Relaxed structures: SnGeSSe

Sheets with different numbers of (001) layers were taken from layered SnGeSSe, stacked as in the bulk. Indices refer to the conventional cell of the ordered crystal (Pmc21). Each sheet stands free in vacuum, and its atoms and in-plane lattice relaxed.

A sheet of SnGeSSe (Pmc21), 1 layer, relaxed in rev-vdW-DF2 (VASP):
4
Lattice="4.4749 0 0 0 3.9376 0 0 0 15.9318" pbc="T T F"
Sn 1.536 1.969 6.593
Se 3.501 0 6.881
S 1.139 1.969 9.159
Ge 4.025 0 9.376

A sheet of SnGeSSe (Pmc21), 2 layers, relaxed in rev-vdW-DF2 (VASP):
8
Lattice="4.4886 0 0 0 3.9243 0 0 0 21.4254" pbc="T T F"
Sn 1.493 1.962 6.579
Se 3.446 0 6.908
S 1.093 1.962 9.159
Ge 4.019 0 9.43
Sn 2.972 1.962 12.035
Se 1.035 0 12.368
S 3.406 1.962 14.637
Ge 0.489 0 14.875

A sheet of SnGeSSe (Pmc21), 3 layers, relaxed in rev-vdW-DF2 (VASP):
12
Lattice="4.498 0 0 0 3.9198 0 0 0 26.9191" pbc="T T F"
Sn 1.543 1.96 6.587
Se 3.496 0 6.912
S 1.137 1.96 9.169
Ge 4.07 0 9.439
Sn 2.964 1.96 12.019
Se 1.044 0 12.398
S 3.403 1.96 14.639
Ge 0.446 0 14.936
Sn 1.541 1.96 17.515
Se 3.478 0 17.854
S 1.099 1.96 20.12
Ge 4.026 0 20.362
